Relaxed structures: Pd2AgSn

In Pd2AgSn, every Ag atom was replaced by Li, Ni or Au. Each began in the structure of Pd2AgSn, and the atoms and the lattice relaxed within its symmetry.

Pd2AgSn (Fm-3m), relaxed in r2SCAN+rVV10:
{"group": "Fm-3m", "cell": {"a": 6.411}, "sites": [["Ag", "4a", 0, 0, 0], ["Pd", "8c", 0.25, 0.25, 0.25], ["Sn", "4b", 0, 0, 0.5]]}

Pd2LiSn (Fm-3m), relaxed in HSE06:
{"group": "Fm-3m", "cell": {"a": 6.289}, "sites": [["Li", "4a", 0, 0, 0], ["Pd", "8c", 0.25, 0.25, 0.25], ["Sn", "4b", 0, 0, 0.5]]}

Pd2NiSn (Fm-3m), unstable to distortion according to a learned potential, relaxed in r2SCAN+rVV10:
{"group": "Fm-3m", "cell": {"a": 6.193}, "sites": [["Ni", "4a", 0, 0, 0], ["Pd", "8c", 0.25, 0.25, 0.25], ["Sn", "4b", 0, 0, 0.5]]}

Pd2NiSn (Fm-3m), unstable to distortion according to a learned potential, relaxed in HSE06:
{"group": "Fm-3m", "cell": {"a": 6.212}, "sites": [["Ni", "4a", 0, 0, 0], ["Pd", "8c", 0.25, 0.25, 0.25], ["Sn", "4b", 0, 0, 0.5]]}

Pd2AuSn (Fm-3m), unstable to distortion according to a learned potential, relaxed in r2SCAN+rVV10:
{"group": "Fm-3m", "cell": {"a": 6.426}, "sites": [["Au", "4a", 0, 0, 0], ["Pd", "8c", 0.25, 0.25, 0.25], ["Sn", "4b", 0, 0, 0.5]]}

Pd2AuSn (Fm-3m), unstable to distortion according to a learned potential, relaxed in HSE06:
{"group": "Fm-3m", "cell": {"a": 6.449}, "sites": [["Au", "4a", 0, 0, 0], ["Pd", "8c", 0.25, 0.25, 0.25], ["Sn", "4b", 0, 0, 0.5]]}

Pd2NiSn (Fm-3m), held on the lattice of Pd2AgSn, spin-polarized, relaxed in r2SCAN+rVV10:
{"group": "Fm-3m", "cell": {"a": 6.411}, "sites": [["Ni", "4a", 0, 0, 0], ["Pd", "8c", 0.25, 0.25, 0.25], ["Sn", "4b", 0, 0, 0.5]]}

Pd2NiSn (Fm-3m), held on the lattice of Pd2AgSn, spin-polarized, relaxed in HSE06:
{"group": "Fm-3m", "cell": {"a": 6.443}, "sites": [["Ni", "4a", 0, 0, 0], ["Pd", "8c", 0.25, 0.25, 0.25], ["Sn", "4b", 0, 0, 0.5]]}
